Relaxed structures: HfTiGe

In HfTiGe, every Hf atom was replaced by Zr, Nb or Ta. Each began in the structure of HfTiGe, and the atoms and the lattice relaxed within its symmetry.

HfTiGe (I4/mmm), relaxed in MS-PBEl (VASP):
{"group": "I4/mmm", "cell": {"a": 3.776, "c": 14.758}, "sites": [["Ge", "4e", 0, 0, 0.3676], ["Hf", "4e", 0, 0, 0.1791], ["Ti", "4c", 0, 0.5, 0]]}

HfTiGe (I4/mmm), relaxed in HSE06 (our DFT code):
{"group": "I4/mmm", "cell": {"a": 3.786, "c": 14.768}, "sites": [["Ge", "4e", 0, 0, 0.3689], ["Hf", "4e", 0, 0, 0.1787], ["Ti", "4c", 0, 0.5, 0]]}

HfTiGe (I4/mmm), relaxed in HSE12s (our DFT code):
{"group": "I4/mmm", "cell": {"a": 3.792, "c": 14.751}, "sites": [["Ge", "4e", 0, 0, 0.3693], ["Hf", "4e", 0, 0, 0.1785], ["Ti", "4c", 0, 0.5, 0]]}

ZrTiGe (I4/mmm), relaxed in MS-PBEl (VASP):
{"group": "I4/mmm", "cell": {"a": 3.808, "c": 14.953}, "sites": [["Ge", "4e", 0, 0, 0.3693], ["Ti", "4c", 0, 0.5, 0], ["Zr", "4e", 0, 0, 0.1788]]}

ZrTiGe (I4/mmm), relaxed in HSE12s (our DFT code):
{"group": "I4/mmm", "cell": {"a": 3.81, "c": 14.853}, "sites": [["Ge", "4e", 0, 0, 0.3699], ["Ti", "4c", 0, 0.5, 0], ["Zr", "4e", 0, 0, 0.1781]]}

NbTiGe (I4/mmm), relaxed in MS-PBEl (VASP):
{"group": "I4/mmm", "cell": {"a": 3.665, "c": 14.62}, "sites": [["Ge", "4e", 0, 0, 0.3667], ["Nb", "4e", 0, 0, 0.1818], ["Ti", "4c", 0, 0.5, 0]]}

NbTiGe (I4/mmm), relaxed in HSE12s (our DFT code):
{"group": "I4/mmm", "cell": {"a": 3.659, "c": 14.499}, "sites": [["Ge", "4e", 0, 0, 0.3665], ["Nb", "4e", 0, 0, 0.181], ["Ti", "4c", 0, 0.5, 0]]}

TaTiGe (I4/mmm), relaxed in r2SCAN (our DFT code):
{"group": "I4/mmm", "cell": {"a": 3.654, "c": 14.518}, "sites": [["Ge", "4e", 0, 0, 0.3667], ["Ta", "4e", 0, 0, 0.182], ["Ti", "4c", 0, 0.5, 0]]}

TaTiGe (I4/mmm), relaxed in PBEsol (our DFT code):
{"group": "I4/mmm", "cell": {"a": 3.627, "c": 14.46}, "sites": [["Ge", "4e", 0, 0, 0.367], ["Ta", "4e", 0, 0, 0.1824], ["Ti", "4c", 0, 0.5, 0]]}

TaTiGe (I4/mmm), relaxed in MS-PBEl (VASP):
{"group": "I4/mmm", "cell": {"a": 3.653, "c": 14.524}, "sites": [["Ge", "4e", 0, 0, 0.367], ["Ta", "4e", 0, 0, 0.1825], ["Ti", "4c", 0, 0.5, 0]]}

TaTiGe (I4/mmm), relaxed in HSE06 (our DFT code):
{"group": "I4/mmm", "cell": {"a": 3.652, "c": 14.485}, "sites": [["Ge", "4e", 0, 0, 0.3671], ["Ta", "4e", 0, 0, 0.1821], ["Ti", "4c", 0, 0.5, 0]]}

TaTiGe (I4/mmm), relaxed in HSE12s (our DFT code):
{"group": "I4/mmm", "cell": {"a": 3.655, "c": 14.447}, "sites": [["Ge", "4e", 0, 0, 0.3671], ["Ta", "4e", 0, 0, 0.1818], ["Ti", "4c", 0, 0.5, 0]]}

NbTiGe (I4/mmm), held on the lattice of HfTiGe, relaxed in r2SCAN (our DFT code):
{"group": "I4/mmm", "cell": {"a": 3.782, "c": 14.785}, "sites": [["Ge", "4e", 0, 0, 0.3659], ["Nb", "4e", 0, 0, 0.1793], ["Ti", "4c", 0, 0.5, 0]]}

NbTiGe (I4/mmm), held on the lattice of HfTiGe, relaxed in PBEsol (our DFT code):
{"group": "I4/mmm", "cell": {"a": 3.746, "c": 14.711}, "sites": [["Ge", "4e", 0, 0, 0.3661], ["Nb", "4e", 0, 0, 0.18], ["Ti", "4c", 0, 0.5, 0]]}

NbTiGe (I4/mmm), held on the lattice of HfTiGe, relaxed in MS-PBEl (VASP):
{"group": "I4/mmm", "cell": {"a": 3.776, "c": 14.756}, "sites": [["Ge", "4e", 0, 0, 0.366], ["Nb", "4e", 0, 0, 0.1801], ["Ti", "4c", 0, 0.5, 0]]}

NbTiGe (I4/mmm), held on the lattice of HfTiGe, relaxed in HSE06 (our DFT code):
{"group": "I4/mmm", "cell": {"a": 3.786, "c": 14.767}, "sites": [["Ge", "4e", 0, 0, 0.3661], ["Nb", "4e", 0, 0, 0.1793], ["Ti", "4c", 0, 0.5, 0]]}

NbTiGe (I4/mmm), held on the lattice of HfTiGe, relaxed in HSE12s (our DFT code):
{"group": "I4/mmm", "cell": {"a": 3.792, "c": 14.751}, "sites": [["Ge", "4e", 0, 0, 0.3662], ["Nb", "4e", 0, 0, 0.1794], ["Ti", "4c", 0, 0.5, 0]]}
